Relaxed structures from a DFT study of Ge on Mg's site in MgAl2O4 (Fd-3m)

They can include metastable forms and reference structures, such as a clean host or a free molecule. Learned potentials proposed many of the starting structures, and made any amorphous part.

A periodic cell (Al24GeMg11O48, charge +2), relaxed in r2SCAN:
84
Lattice="-8.0847 -4.0424 4.0424 -4.0424 4.0424 8.0847 -4.0424 8.0847 -4.0424" pbc="T T T"
Al -4.025 5.995 -2.034
O -5.907 6.202 -1.939
O -4.118 6.21 -0.156
O -5.911 7.995 -0.151
Al -2.071 2 0.01
O -10.085 4.014 -0.016
Al -8.028 4.059 0.007
Al -6.038 6.076 -0.019
O -3.938 1.903 0.113
O -6.152 4.17 0.094
O -7.965 5.963 0.095
Mg -7.086 1.009 1.021
Ge -11.115 5.054 1.008
Mg -7.07 9.092 1.005
O -3.938 0.11 1.907
O -10.21 1.888 1.913
O -2.12 1.901 1.904
O -7.974 4.167 1.896
O -6.15 5.965 1.885
Al -2.071 0.008 2.004
Al -4.052 2.023 2.021
O -12.139 4.015 2.039
Al -6.041 4.044 2.014
O -10.082 6.087 2.038
Al -8.026 6.056 1.999
O -5.959 2.139 2.125
O -4.141 3.932 2.114
O -8.226 7.938 2.107
O -8.176 -0.155 2.164
Mg -5.056 -0.997 3.017
Mg -9.089 3.041 3.035
Mg -5.036 7.057 3.027
O -9.958 -0.156 3.946
O -4.15 2.13 3.928
O -5.947 3.948 3.92
O -8.233 6.146 3.89
O -10.015 7.938 3.897
O -8.104 -2.004 4.019
Al -8.073 0.056 4.049
Al -6.06 2.041 4.032
Al -4.041 4.037 4.023
Al -8.092 8.052 4.03
O -7.974 1.927 4.149
Al -12.115 4.059 4.094
O -10.226 4.167 4.15
Al -10.123 6.057 4.098
O -6.179 0.109 4.152
O -12.026 5.963 4.157
O -6.174 8.153 4.155
O -7.972 9.973 4.151
Mg -11.101 1.009 5.037
Mg -7.072 5.052 5.05
Mg -11.117 9.092 5.053
O -7.97 0.108 5.944
O -6.177 1.926 5.945
O -7.967 8.153 5.948
Al -6.076 0.059 6.047
O -3.924 4.149 5.958
O -12.028 4.17 5.97
O -10.237 5.965 5.973
Al -8.091 2.041 6.063
Al -10.107 4.044 6.082
Al -12.142 6.076 6.085
Al -6.049 8.047 6.073
O -9.998 2.139 6.164
O -8.202 3.947 6.176
O -5.913 6.139 6.209
O -14.062 6.202 6.215
O -12.274 7.994 6.212
Mg -9.105 -0.998 7.066
Mg -5.057 3.025 7.065
Mg -9.095 7.056 7.087
O -8.194 2.13 7.973
O -10.008 3.931 7.982
O -12.279 6.21 8.004
Al -10.101 2.023 8.071
Al -8.099 4.037 8.082
Al -14.157 5.996 8.098
O -10.215 0.11 8.184
O -12.009 1.903 8.184
O -6.164 4.149 8.198
O -10.218 1.901 10.003
Al -10.118 0.008 10.051
Al -12.111 2 10.051

A periodic cell (Al24GeMg11O48), relaxed in r2SCAN:
84
Lattice="-8.0847 -4.0424 4.0424 -4.0424 4.0424 8.0847 -4.0424 8.0847 -4.0424" pbc="T T T"
Al -4.059 6.036 -2.007
O -5.983 6.149 -1.894
O -9.915 3.878 -0.2
O -4.166 6.149 -0.082
O -5.985 7.96 -0.08
Al -2.04 2.039 -0.013
Al -8.047 4.032 -0.02
Al -6.067 6.06 0.007
O -3.936 1.917 0.107
O -6.164 4.146 0.114
O -7.975 5.948 0.115
Mg -7.052 1.019 0.999
Ge -11.112 5.038 1.012
Mg -7.08 9.111 1.005
O -3.946 0.113 1.911
O -10.222 1.923 1.901
O -2.131 1.912 1.906
O -7.97 4.159 1.903
O -6.166 5.95 1.919
Al -10.104 0.013 2.013
Al -2.058 -0.014 2.041
Al -4.04 2.029 2.02
Al -6.059 4.044 2.022
Al -8.053 6.08 2.029
O -8.195 -0.079 2.103
O -5.948 2.139 2.129
O -4.147 3.934 2.128
O -8.174 8.002 2.138
O -12.33 3.854 2.219
O -9.93 6.256 2.182
Mg -5.058 -1.016 3.04
Mg -9.102 3.045 3.017
Mg -5.051 7.082 3.027
O -8.242 -1.828 3.861
O -10.005 -0.083 3.921
O -4.147 2.143 3.927
O -5.943 3.943 3.929
O -8.179 6.185 3.942
O -9.986 7.999 3.941
Al -8.088 0.046 4.022
Al -6.054 2.037 4.037
Al -4.034 4.049 4.03
Al -8.08 8.096 4.041
O -6.168 0.132 4.15
O -7.967 1.939 4.143
Al -12.143 4.027 4.075
O -10.217 4.159 4.147
O -12.009 5.948 4.143
Al -10.093 6.079 4.062
O -6.17 8.197 4.145
O -7.97 10.009 4.154
Mg -7.067 5.055 5.046
Mg -11.117 9.107 5.037
Mg -11.111 1.014 5.065
O -7.962 0.128 5.942
O -3.915 4.166 5.939
O -6.162 1.94 5.95
O -12.007 4.151 5.958
O -10.206 5.954 5.954
O -7.973 8.195 5.951
Al -6.044 0.046 6.069
Al -8.076 2.038 6.056
Al -10.095 4.047 6.055
Al -12.117 6.064 6.053
O -14.022 6.163 6.145
O -12.206 7.966 6.14
O -9.983 2.141 6.162
O -8.186 3.944 6.168
O -5.958 6.187 6.152
Mg -9.074 -1.015 7.053
Mg -5.035 3.057 7.078
Mg -9.092 7.079 7.069
O -8.186 2.142 7.962
O -9.985 3.938 7.965
O -12.213 6.16 7.959
Al -10.094 2.031 8.069
Al -8.081 4.049 8.077
Al -14.133 6.044 8.066
O -10.201 0.116 8.167
O -12.006 1.919 8.173
O -6.173 4.162 8.199
O -10.207 1.916 9.976
Al -10.079 -0.006 10.058
Al -12.126 2.043 10.066

A periodic cell (Al24GeMg11O48, charge +1, atomic moments summing to 0.9 μB), relaxed in r2SCAN:
84
Lattice="-8.0847 -4.0424 4.0424 -4.0424 4.0424 8.0847 -4.0424 8.0847 -4.0424" pbc="T T T"
Al -4.035 6.025 -2.026
O -5.937 6.184 -1.922
O -9.992 3.937 -0.115
O -4.138 6.189 -0.126
O -5.939 7.985 -0.123
Al -2.055 2.023 -0.003
Al -8.04 4.051 -0.005
Al -6.05 6.074 -0.01
O -3.937 1.912 0.109
O -6.156 4.165 0.101
O -7.968 5.962 0.102
Mg -7.07 1.017 1.009
Ge -11.11 5.06 1.008
Mg -7.07 9.103 1.003
O -3.939 0.115 1.907
O -10.211 1.91 1.906
O -2.125 1.911 1.904
O -7.97 4.168 1.899
O -6.155 5.964 1.898
Al -2.057 0.004 2.016
Al -4.046 2.029 2.019
Al -6.049 4.049 2.016
Al -8.038 6.073 2.013
O -8.185 -0.116 2.134
O -5.953 2.142 2.125
O -12.233 3.935 2.126
O -4.144 3.937 2.12
O -9.99 6.187 2.125
O -8.196 7.975 2.122
Mg -5.056 -1.002 3.026
Mg -9.092 3.047 3.025
Mg -5.04 7.073 3.026
O -8.185 -1.906 3.93
O -9.982 -0.116 3.932
O -4.148 2.137 3.927
O -5.946 3.947 3.923
O -8.2 6.173 3.917
O -9.995 7.975 3.921
Al -8.08 0.049 4.037
Al -6.058 2.041 4.033
Al -4.038 4.044 4.027
Al -8.082 8.08 4.035
O -7.971 1.934 4.146
Al -12.122 4.051 4.077
O -10.218 4.168 4.147
O -12.014 5.963 4.149
Al -10.104 6.073 4.078
O -6.173 0.121 4.15
O -6.168 8.18 4.15
O -7.967 9.995 4.15
Mg -11.108 1.017 5.047
Mg -7.069 5.057 5.047
Mg -11.115 9.103 5.048
O -7.967 0.121 5.944
O -6.171 1.935 5.946
O -3.922 4.158 5.948
O -7.967 8.18 5.948
O -12.015 4.165 5.961
O -10.219 5.964 5.962
Al -6.059 0.053 6.058
Al -8.084 2.041 6.059
Al -10.1 4.049 6.068
Al -12.127 6.074 6.067
O -9.992 2.142 6.163
O -8.194 3.947 6.171
O -14.039 6.184 6.18
O -5.937 6.167 6.179
O -12.241 7.985 6.178
Mg -9.091 -1.002 7.061
Mg -5.046 3.041 7.07
Mg -9.09 7.073 7.077
O -8.19 2.137 7.968
O -9.997 3.937 7.973
O -12.243 6.189 7.98
Al -10.097 2.029 8.071
Al -8.09 4.045 8.079
Al -14.143 6.025 8.082
O -10.21 0.115 8.178
O -12.008 1.912 8.18
O -6.168 4.158 8.195
O -10.213 1.911 9.991
Al -10.101 0.004 10.06
Al -12.119 2.023 10.061
Al -14.138 4.034 10.105

A periodic cell (Al52GeMg25O104, charge +2), relaxed in r2SCAN:
182
Lattice="12.1271 4.0424 0 4.0424 0 12.1271 0 -12.1271 4.0424" pbc="T T T"
Mg 9.114 1.015 1.008
O 10.018 -2.158 1.927
O 1.907 -2.129 1.903
O 4.152 0.109 1.906
O 12.241 0.093 1.905
Al 2.03 -4.064 2.024
Al 8.1 -2.033 2.031
Al 6.096 -0.013 2.026
Al 12.14 1.96 2.007
O 3.929 -4.154 2.13
O 6.184 -1.914 2.13
O 8 -0.113 2.129
O 10.262 2.175 2.104
Mg 7.056 -5.053 3.032
Mg 3.042 -1.023 3.042
Mg 11.117 -1.014 3.033
O 6.163 -8.202 3.937
O 3.927 -5.955 3.935
O 2.128 -4.144 3.929
O 7.99 -1.913 3.935
O 6.186 -0.106 3.926
O 12.045 2.175 3.888
Al 8.065 -8.087 4.037
Al 2.028 -6.045 4.042
O 12.106 -6.042 4.02
O 10.261 -4.196 3.961
Al 4.048 -4.04 4.045
Al 6.073 -2.024 4.045
Al 8.102 0.003 4.036
Al 10.12 2.031 4.034
Al 10.047 -6.074 4.057
Al 12.139 -3.985 4.058
O 1.904 0.114 4.147
O 10.02 0.13 4.14
O 8.22 1.924 4.132
O 4.149 -10.226 4.158
O 1.906 -7.982 4.161
O 10.004 -7.968 4.159
O 8.179 -6.173 4.158
O 5.955 -3.931 4.155
O 4.159 -2.13 4.151
O 12.24 -2.119 4.16
Mg 5.048 1.006 5.036
Mg 13.136 1.023 5.049
Ge 1.012 -11.119 5.053
Mg 5.041 -7.08 5.056
Mg 9.103 -3.042 5.055
O 8.209 0.123 5.939
O 10.014 1.93 5.936
O 5.97 -10.224 5.951
O 8.182 -7.97 5.952
O 1.908 -6.16 5.956
O 10.001 -6.175 5.953
O 4.151 -3.929 5.953
O 12.239 -3.937 5.955
O 5.957 -2.127 5.952
O 2.044 -10.085 6.087
Al 4.102 -10.123 6.052
O 3.888 -8.242 6.148
Al 10.049 -8.071 6.052
O 12.105 -8.108 6.086
Al 2.008 -8.027 6.055
Al 8.061 -6.053 6.075
Al 6.059 -4.037 6.066
Al 4.047 -2.024 6.061
Al 12.117 -1.998 6.077
Al 10.112 0.011 6.062
Al 14.15 4.035 6.084
O 6.161 -5.955 6.175
O 7.975 -4.151 6.181
O 2.13 -1.906 6.175
O 10.213 -1.907 6.173
O 3.928 -0.107 6.165
O 12.018 -0.098 6.175
Mg 7.077 -9.098 7.075
Mg 3.033 -5.036 7.076
Mg 11.096 -5.033 7.096
Mg 7.087 -1.005 7.05
O 3.888 -10.025 7.93
O 2.104 -8.241 7.933
O 10.259 -8.169 7.931
O 7.971 -5.956 7.978
O 6.166 -4.152 7.981
O 3.935 -1.908 7.975
O 12.012 -1.911 7.978
O 10.21 -0.103 7.977
Al 2.007 -10.119 8.143
Al 4.032 -8.096 8.072
Al 12.137 -8.072 8.144
Al 6.052 -6.068 8.08
Al 8.072 -4.035 8.097
Al 10.095 -2.009 8.094
Al 4.041 -0.009 8.066
Al 12.126 0.005 8.093
Al 14.148 2.014 8.09
O 5.933 -7.99 8.173
O 4.133 -6.194 8.178
O 12.237 -6.176 8.192
O 9.981 -3.918 8.211
O 8.178 -2.113 8.213
O 5.957 0.111 8.176
O 14.038 0.108 8.199
O 12.24 1.912 8.201
Mg 9.104 -7.075 9.09
Mg 5.053 -3.026 9.103
Mg 13.137 -3.039 9.088
Mg 9.088 1.011 9.103
O 4.138 -7.997 9.971
O 12.236 -7.972 10.012
O 5.94 -6.19 9.982
O 14.032 -6.178 10.01
O 8.176 -3.917 10.015
O 9.979 -2.115 10.016
Al 6.056 0.01 10.044
O 4.161 0.113 10.001
O 12.24 0.106 10.002
O 14.041 1.904 10
Al 8.095 -10.099 10.092
Al 6.059 -8.093 10.09
Al 4.034 -6.08 10.096
Al 12.116 -6.055 10.131
Al 10.099 -4.033 10.121
Al 8.076 -2.013 10.116
Al 14.148 -0.011 10.106
Al 12.132 2.016 10.105
O 6.176 -10 10.192
O 7.975 -8.195 10.202
O 10.214 -5.949 10.218
O 3.936 -4.164 10.215
O 12.019 -4.151 10.222
O 14.257 -1.927 10.217
O 10.217 2.127 10.221
O 6.149 -1.87 10.258
O 7.934 -0.086 10.26
Mg 3.033 -9.097 11.116
Mg 11.116 -9.098 11.136
Mg 7.068 -5.08 11.106
Mg 11.143 -1.024 11.125
Mg 15.15 3.02 11.107
O 7.977 -10 12.007
O 6.169 -8.204 12.005
O 14.263 -8.193 12.028
O 3.936 -5.98 12.016
O 12.018 -5.955 12.031
O 10.215 -4.149 12.026
O 7.933 -1.871 12.043
O 14.266 -0.124 12.023
O 12.028 2.135 12.022
Al 6.075 -10.103 12.097
Al 8.086 -8.084 12.118
Al 10.1 -6.064 12.134
Al 4.039 -4.075 12.116
Al 12.13 -4.05 12.141
Al 6.053 -2.085 12.136
Al 14.156 -2.039 12.132
O 6.087 -0.026 12.104
Al 8.148 0.006 12.139
Al 10.126 2.021 12.12
O 4.159 -10.221 12.223
O 9.994 -7.975 12.237
O 8.19 -6.177 12.236
O 5.952 -3.954 12.236
O 4.158 -2.133 12.239
O 10.017 0.106 12.24
O 14.053 -3.956 12.259
O 12.253 -2.148 12.253
Mg 5.056 -7.094 13.144
Mg 9.089 -3.026 13.14
Mg 13.143 -7.073 13.152
O 5.953 -10.222 14.04
O 8.192 -7.978 14.033
O 9.991 -6.178 14.041
Al 4.058 -10.121 14.091
Al 10.102 -8.086 14.144
Al 8.087 -6.069 14.146
O 12.257 -3.952 14.059
Al 14.159 -4.057 14.16
O 3.961 -8.242 14.305
O 12.018 -8.194 14.266
O 6.17 -5.965 14.264
O 14.304 -5.982 14.304
Mg 7.086 -9.087 15.15

A periodic cell (Al52GeMg25O104), relaxed in r2SCAN:
182
Lattice="12.1271 4.0424 0 4.0424 0 12.1271 0 -12.1271 4.0424" pbc="T T T"
Mg 9.078 0.999 1.005
O 1.908 -2.133 1.908
O 9.984 -2.121 1.904
O 4.155 0.116 1.904
O 12.234 0.097 1.911
Al 2.023 -4.043 2.022
Al 8.076 -2.018 2.019
Al 6.063 -0.002 2.024
Al 12.107 1.984 2.04
O 3.933 -4.152 2.13
O 6.167 -1.91 2.131
O 7.967 -0.112 2.135
O 10.18 2.096 2.149
Mg 7.069 -5.046 3.025
Mg 3.028 -1.005 3.027
Mg 11.102 -1.009 3.033
O 6.174 -8.195 3.93
O 3.934 -5.95 3.931
O 11.946 -5.875 3.856
O 2.132 -4.153 3.93
O 10.189 -4.125 3.917
O 7.965 -1.912 3.932
O 6.167 -0.111 3.934
Al 8.083 -8.085 4.037
Al 2.024 -6.06 4.039
Al 10.07 -6.049 4.027
Al 4.041 -4.04 4.04
Al 12.113 -4.006 4.026
Al 6.057 -2.02 4.041
Al 8.076 -0.006 4.049
O 11.997 2.097 3.966
O 8.18 -6.172 4.149
O 5.95 -3.931 4.15
Al 10.088 2.004 4.059
O 4.16 -10.216 4.151
O 1.91 -7.968 4.154
O 9.992 -7.971 4.154
O 4.148 -2.131 4.151
O 12.237 -2.117 4.151
O 1.907 0.112 4.157
O 9.983 0.098 4.164
O 8.181 1.901 4.167
Mg 5.065 -7.061 5.046
Ge 1.009 -11.123 5.056
Mg 9.086 -3.021 5.056
Mg 5.061 1.007 5.068
Mg 13.143 0.997 5.064
O 9.992 -6.177 5.948
O 12.243 -3.927 5.95
O 5.967 -10.214 5.953
O 8.179 -7.976 5.952
O 1.914 -6.158 5.954
O 4.15 -3.931 5.952
O 5.95 -2.132 5.952
O 8.187 0.103 5.962
O 9.985 1.9 5.968
Al 4.08 -10.088 6.076
Al 10.066 -8.104 6.082
Al 2.039 -8.046 6.078
Al 8.082 -6.061 6.062
Al 6.063 -4.041 6.062
Al 4.04 -2.021 6.062
Al 12.127 -2.019 6.067
Al 2.021 -0.004 6.065
Al 10.102 -0.006 6.07
Al 8.078 2.018 6.073
O 2.21 -9.915 6.246
O 3.963 -8.163 6.188
O 6.176 -5.948 6.173
O 7.975 -4.152 6.168
O 2.13 -1.913 6.175
O 10.219 -1.914 6.174
O 3.93 -0.112 6.175
O 12.017 -0.114 6.178
O 11.926 -8.281 6.263
Mg 7.075 -9.096 7.089
Mg 11.124 -5.06 7.066
Mg 3.038 -5.048 7.08
Mg 7.076 -1.022 7.076
O 3.961 -9.982 8
O 2.146 -8.167 8.002
O 10.178 -8.215 8.009
O 7.976 -5.954 7.97
O 6.177 -4.152 7.969
O 3.932 -1.912 7.973
O 12.022 -1.912 7.975
O 10.22 -0.116 7.975
Al 2.036 -10.091 8.12
Al 4.056 -8.071 8.097
Al 12.106 -8.104 8.124
Al 6.068 -6.058 8.086
Al 8.091 -4.047 8.076
Al 10.113 -2.028 8.081
Al 4.039 -0.002 8.083
Al 12.129 -0.001 8.085
Al 14.149 2.023 8.086
O 5.964 -7.966 8.205
O 4.16 -6.161 8.202
O 12.24 -6.178 8.2
O 10.004 -3.941 8.187
O 8.205 -2.142 8.182
O 5.953 0.11 8.183
O 14.041 0.113 8.196
O 12.237 1.912 8.195
Mg 9.081 -7.069 9.107
Mg 5.049 -3.042 9.083
Mg 13.134 -3.022 9.107
Mg 9.107 1.016 9.082
O 4.158 -7.963 10.005
O 12.234 -7.978 10.011
O 5.958 -6.167 10
O 14.039 -6.174 10.01
O 8.204 -3.945 9.985
O 10.008 -2.143 9.986
O 4.154 0.113 9.992
O 12.238 0.113 9.995
O 14.039 1.916 9.996
Al 6.067 -8.08 10.113
Al 4.043 -6.056 10.109
Al 12.125 -6.064 10.109
Al 10.11 -4.05 10.099
Al 8.099 -2.036 10.09
Al 6.081 -0.016 10.068
Al 14.149 0.006 10.106
Al 12.129 2.024 10.104
O 6.172 -9.992 10.225
O 7.973 -8.194 10.225
O 10.217 -5.958 10.216
O 12.018 -4.156 10.214
O 3.932 -4.146 10.217
O 6.19 -1.94 10.185
O 14.258 -1.903 10.216
O 8.007 -0.127 10.182
O 10.217 2.132 10.213
Mg 3.031 -9.082 11.117
Mg 11.108 -9.103 11.12
Mg 7.083 -5.052 11.113
Mg 11.116 -1.014 11.105
Mg 15.162 3.036 11.12
O 6.258 -0.185 11.932
O 7.972 -9.995 12.022
O 6.172 -8.191 12.022
O 14.257 -8.196 12.016
O 12.013 -5.953 12.015
O 3.928 -5.946 12.015
O 10.215 -4.157 12.012
O 8.004 -1.939 11.999
O 14.255 -0.105 12.016
O 12.017 2.134 12.012
Al 6.064 -10.101 12.129
Al 8.082 -8.085 12.131
Al 10.105 -6.065 12.127
Al 4.038 -4.041 12.125
Al 12.122 -4.04 12.122
Al 6.08 -2.056 12.11
Al 14.143 -2.014 12.124
Al 8.123 -0.014 12.106
Al 10.111 2.024 12.123
O 4.15 -10.214 12.225
O 9.994 -7.976 12.239
O 8.194 -6.174 12.239
O 5.954 -3.944 12.236
O 14.029 -3.923 12.228
O 4.156 -2.133 12.24
O 12.23 -2.127 12.232
O 10.01 0.111 12.235
Mg 5.056 -7.058 13.127
Mg 13.128 -7.078 13.126
Mg 9.105 -3.043 13.14
O 5.949 -10.218 14.036
O 8.193 -7.974 14.041
O 9.995 -6.174 14.039
O 12.225 -3.925 14.03
Al 4.027 -10.09 14.113
Al 10.103 -8.085 14.148
Al 8.085 -6.063 14.149
Al 14.135 -4.029 14.135
O 3.918 -8.164 14.229
O 14.231 -5.939 14.231
O 12.015 -8.193 14.256
O 6.175 -5.95 14.258
Mg 7.07 -9.097 15.161

A periodic cell (Al52GeMg25O104, charge +1, atomic moments summing to 0.9 μB), relaxed in r2SCAN:
182
Lattice="12.1271 4.0424 0 4.0424 0 12.1271 0 -12.1271 4.0424" pbc="T T T"
Mg 9.1 1.009 1.009
O 1.909 -2.131 1.906
O 10.002 -2.139 1.917
O 4.153 0.112 1.906
O 12.239 0.097 1.908
Al 2.027 -4.053 2.024
Al 8.089 -2.025 2.023
Al 6.078 -0.006 2.024
Al 12.127 1.979 2.02
O 3.932 -4.151 2.13
O 6.176 -1.911 2.13
O 7.984 -0.112 2.132
O 10.226 2.141 2.124
Mg 7.064 -5.05 3.03
Mg 3.035 -1.013 3.035
Mg 11.112 -1.011 3.032
O 6.167 -8.196 3.934
O 3.931 -5.954 3.934
O 12.021 -5.957 3.936
O 10.226 -4.162 3.94
O 2.13 -4.147 3.931
O 7.98 -1.91 3.932
O 6.177 -0.108 3.93
O 12.024 2.142 3.922
Al 8.073 -8.087 4.038
Al 2.026 -6.052 4.04
Al 10.064 -6.063 4.043
Al 4.045 -4.041 4.043
Al 12.127 -4.001 4.044
Al 6.067 -2.021 4.043
Al 8.09 0.002 4.042
Al 10.107 2.022 4.043
O 10.003 0.116 4.149
O 8.202 1.916 4.147
O 4.153 -10.221 4.155
O 1.908 -7.975 4.157
O 9.996 -7.97 4.156
O 8.182 -6.173 4.154
O 5.953 -3.93 4.153
O 4.154 -2.13 4.152
O 12.238 -2.12 4.156
O 1.906 0.114 4.152
Mg 5.055 1.009 5.049
Ge 1.011 -11.118 5.052
Mg 5.051 -7.072 5.054
Mg 9.095 -3.032 5.054
Mg 13.137 1.013 5.055
O 8.198 0.114 5.949
O 5.966 -10.219 5.951
O 8.183 -7.972 5.952
O 1.91 -6.16 5.955
O 9.996 -6.176 5.951
O 4.152 -3.929 5.953
O 12.239 -3.933 5.952
O 5.954 -2.129 5.952
O 10.002 1.918 5.95
Al 4.084 -10.107 6.063
Al 10.064 -8.084 6.064
Al 2.02 -8.042 6.065
Al 8.073 -6.056 6.069
Al 6.062 -4.039 6.064
Al 4.044 -2.021 6.063
Al 12.122 -2.009 6.071
Al 2.024 -0.005 6.075
Al 10.107 0.005 6.064
Al 8.089 2.023 6.059
O 2.129 -9.997 6.171
O 3.922 -8.205 6.168
O 12.018 -8.193 6.172
O 6.169 -5.952 6.175
O 7.976 -4.151 6.176
O 2.13 -1.909 6.172
O 10.215 -1.909 6.173
O 3.931 -0.108 6.168
O 12.016 -0.105 6.175
Mg 7.074 -9.096 7.079
Mg 3.034 -5.042 7.077
Mg 11.11 -5.047 7.08
Mg 7.08 -1.011 7.063
O 3.922 -10.003 7.964
O 2.124 -8.204 7.966
O 10.224 -8.188 7.965
O 7.974 -5.954 7.976
O 6.172 -4.153 7.976
O 3.934 -1.91 7.976
O 12.015 -1.911 7.976
O 10.215 -0.108 7.974
Al 2.021 -10.105 8.126
Al 4.042 -8.084 8.084
Al 12.125 -8.084 8.127
Al 6.06 -6.064 8.085
Al 8.081 -4.04 8.088
Al 10.103 -2.017 8.087
Al 4.04 -0.006 8.073
Al 12.127 0.002 8.088
Al 14.149 2.02 8.086
O 5.948 -7.978 8.189
O 4.146 -6.177 8.189
O 12.239 -6.176 8.195
O 9.992 -3.928 8.199
O 8.19 -2.126 8.199
O 5.954 0.111 8.181
O 14.039 0.112 8.197
O 12.239 1.912 8.198
Mg 9.095 -7.073 9.097
Mg 5.053 -3.032 9.095
Mg 13.137 -3.03 9.095
Mg 9.095 1.012 9.094
O 4.147 -7.981 9.989
O 12.237 -7.973 10.008
O 5.95 -6.178 9.992
O 14.036 -6.175 10.007
O 8.19 -3.929 10.001
O 9.993 -2.127 10.001
O 4.157 0.113 9.995
O 12.239 0.11 9.997
O 14.039 1.91 9.997
Al 6.062 -8.085 10.101
Al 4.041 -6.068 10.102
Al 12.12 -6.058 10.118
Al 10.104 -4.039 10.11
Al 8.086 -2.022 10.105
Al 6.066 -0.001 10.063
Al 14.148 -0.003 10.106
Al 12.128 2.021 10.106
O 6.175 -9.995 10.208
O 7.974 -8.195 10.212
O 10.215 -5.952 10.216
O 3.934 -4.155 10.216
O 12.018 -4.151 10.218
O 6.168 -1.902 10.224
O 14.259 -1.915 10.217
O 7.967 -0.104 10.225
O 10.215 2.13 10.216
Mg 3.032 -9.091 11.116
Mg 11.114 -9.098 11.127
Mg 7.075 -5.064 11.111
Mg 11.128 -1.016 11.116
Mg 15.156 3.029 11.114
O 7.975 -9.996 12.014
O 6.171 -8.197 12.013
O 14.259 -8.193 12.023
O 3.932 -5.962 12.015
O 12.016 -5.952 12.022
O 10.216 -4.152 12.019
O 7.966 -1.902 12.023
O 6.172 -0.109 12.017
O 14.261 -0.114 12.019
O 12.023 2.132 12.019
Al 6.07 -10.102 12.114
Al 8.085 -8.084 12.124
Al 10.103 -6.064 12.129
Al 4.039 -4.056 12.121
Al 12.128 -4.043 12.132
Al 6.065 -2.065 12.125
Al 14.149 -2.027 12.129
Al 8.128 -0.002 12.126
Al 10.118 2.024 12.121
O 4.155 -10.218 12.226
O 9.994 -7.975 12.239
O 8.193 -6.175 12.238
O 5.954 -3.947 12.237
O 14.043 -3.939 12.243
O 4.156 -2.132 12.239
O 12.241 -2.135 12.241
O 10.011 0.11 12.237
Mg 5.055 -7.078 13.136
Mg 13.136 -7.074 13.14
Mg 9.096 -3.032 13.138
O 5.951 -10.22 14.038
O 8.193 -7.975 14.037
O 9.993 -6.175 14.039
O 12.241 -3.938 14.045
Al 4.043 -10.107 14.107
Al 10.105 -8.085 14.147
Al 8.086 -6.064 14.148
Al 14.148 -4.044 14.149
O 3.939 -8.205 14.269
O 12.018 -8.193 14.261
O 6.172 -5.959 14.26
O 14.269 -5.961 14.269
Mg 7.077 -9.092 15.156

A periodic cell (Al24GeMg11O48, charge +2), relaxed in HSE06:
84
Lattice="-8.0847 -4.0424 4.0424 -4.0424 4.0424 8.0847 -4.0424 8.0847 -4.0424" pbc="T T T"
Al -4.022 5.994 -2.037
O -5.903 6.204 -1.941
O -4.117 6.214 -0.16
O -5.907 7.995 -0.154
Al -2.07 1.998 0.014
O -10.094 4.023 -0.007
Al -8.029 4.062 0.009
Al -6.036 6.077 -0.022
O -3.937 1.901 0.114
O -6.153 4.171 0.095
O -7.96 5.964 0.096
Mg -7.089 1.008 1.022
Ge -11.114 5.053 1.008
Mg -7.069 9.092 1.005
O -3.938 0.111 1.906
O -10.209 1.884 1.913
O -2.124 1.9 1.904
O -7.969 4.168 1.896
O -6.15 5.965 1.883
Al -2.069 0.01 2.001
Al -4.052 2.024 2.022
O -12.129 4.024 2.029
Al -6.04 4.044 2.015
O -10.093 6.078 2.029
Al -8.027 6.055 1.996
O -5.959 2.139 2.124
O -4.142 3.932 2.114
O -8.229 7.935 2.106
O -8.175 -0.16 2.17
Mg -5.057 -1 3.018
Mg -9.089 3.042 3.033
Mg -5.036 7.057 3.029
O -9.952 -0.159 3.947
O -4.151 2.131 3.927
O -5.947 3.947 3.92
O -8.237 6.146 3.886
O -10.017 7.935 3.893
O -8.095 -2.013 4.028
Al -6.059 2.042 4.031
Al -4.041 4.036 4.022
Al -8.094 8.05 4.028
Al -8.069 0.055 4.053
O -7.973 1.927 4.15
Al -12.114 4.062 4.093
Al -10.126 6.055 4.098
O -6.178 0.113 4.152
O -10.227 4.168 4.152
O -12.026 5.964 4.162
O -6.176 8.152 4.157
O -7.972 9.967 4.15
Mg -11.101 1.009 5.033
Mg -7.072 5.055 5.05
Mg -11.117 9.092 5.053
O -7.97 0.113 5.944
O -6.178 1.926 5.944
O -7.965 8.152 5.947
Al -6.078 0.058 6.044
O -3.925 4.149 5.954
O -12.028 4.171 5.97
O -10.239 5.965 5.974
Al -8.091 2.042 6.063
Al -10.108 4.044 6.081
Al -12.145 6.077 6.087
Al -6.048 8.045 6.075
O -9.998 2.14 6.163
O -8.203 3.948 6.175
O -5.909 6.138 6.213
O -14.063 6.204 6.219
O -12.277 7.995 6.215
Mg -9.104 -1 7.066
Mg -5.055 3.025 7.067
Mg -9.094 7.057 7.087
O -8.195 2.13 7.972
O -10.008 3.932 7.98
O -12.282 6.214 8.005
Al -10.101 2.024 8.069
Al -8.1 4.036 8.081
Al -14.16 5.996 8.1
O -10.216 0.111 8.185
O -12.008 1.901 8.185
O -6.168 4.149 8.198
O -10.219 1.9 9.998
Al -10.122 0.01 10.052
Al -12.109 1.998 10.052
